Crystal record: SrCaZnGa (F-43m)

SrCaZnGa was built from SrCaMgGa (F-43m) by replacing Mg by Zn.

Structure relaxed by PBEsol in our DFT code. Relaxed separately: the hybrid HSE06 (our DFT code).

Computing times, on virtual CPUs of a shared AMD EPYC server
Method | k-points | One run
PBEsol (our DFT code) | 8×8×8 | 11 s on 1 CPU
r2SCAN (our DFT code) | 8×8×8 | 22 s on 1 CPU
OFR2 (VASP) | 8×8×8 | not given
HSE06 (our DFT code) | 7×7×7 | 28 s on 4 CPUs
HSEsol (our DFT code) | 7×7×7 | 26 s on 4 CPUs
One run is the wall time to compute the 4-atom cell from scratch, at fixed geometry with those k-points, plus any analysis of its bands, orbitals and charges, which differs between methods.

The plasma energy is the unscreened one, from the bands' slopes on the Fermi surface, which was sampled on a fine grid of its own, and not on the k-mesh. It is not the plasmon's energy, which is shifted by transitions between bands. Among metals that have been measured, Drude fits to optical data mostly come within 10% of such values for simple and noble metals. They are up to about 40% lower for transition metals and their compounds, and lower still for strongly correlated ones. The resistivity is only the part that phonons cause in a perfect, ordered crystal, by the Boltzmann equation with harmonic phonons and no thermal expansion. In tests, half of 74 compounds measured 1.1 to 2 times r2SCAN's value, or 1.2 to 2.1 times PBEsol's, in part from their defects. A quarter measured more, carbides often several times as much, and a few about a third less than was computed. HSE06 tends to make a metal's bands too wide and its moments too large, so a GGA is often nearer to measurement.

data_SrCaZnGa
_symmetry_space_group_name_H-M 'F-43m'
_symmetry_Int_Tables_number 216
_cell_length_a 7.446
_cell_length_b 7.446
_cell_length_c 7.446
_cell_angle_alpha 90
_cell_angle_beta 90
_cell_angle_gamma 90
loop_
_atom_site_label
_atom_site_fract_x
_atom_site_fract_y
_atom_site_fract_z
Zn1 0.25 0.25 0.25
Ca1 0 0 0.5
Ga1 0.25 0.25 0.75
Sr1 0 0 0

At 0 K, PBEsol finds no imaginary vibration in a supercell of 32 atoms.

Property | PBEsol | HSE06
Formation energy (eV/atom) | −0.290 | −0.276
Volume per atom (Å³) | 25.80 | 27.50
Resistivity from phonons at 300 K (mean over directions), in μΩ cm | 36.4 | n/a
Drude plasma energy (mean over directions), in eV | 4.97 | n/a

It has no band gap in PBEsol. It has none in HSE06 or HSEsol either.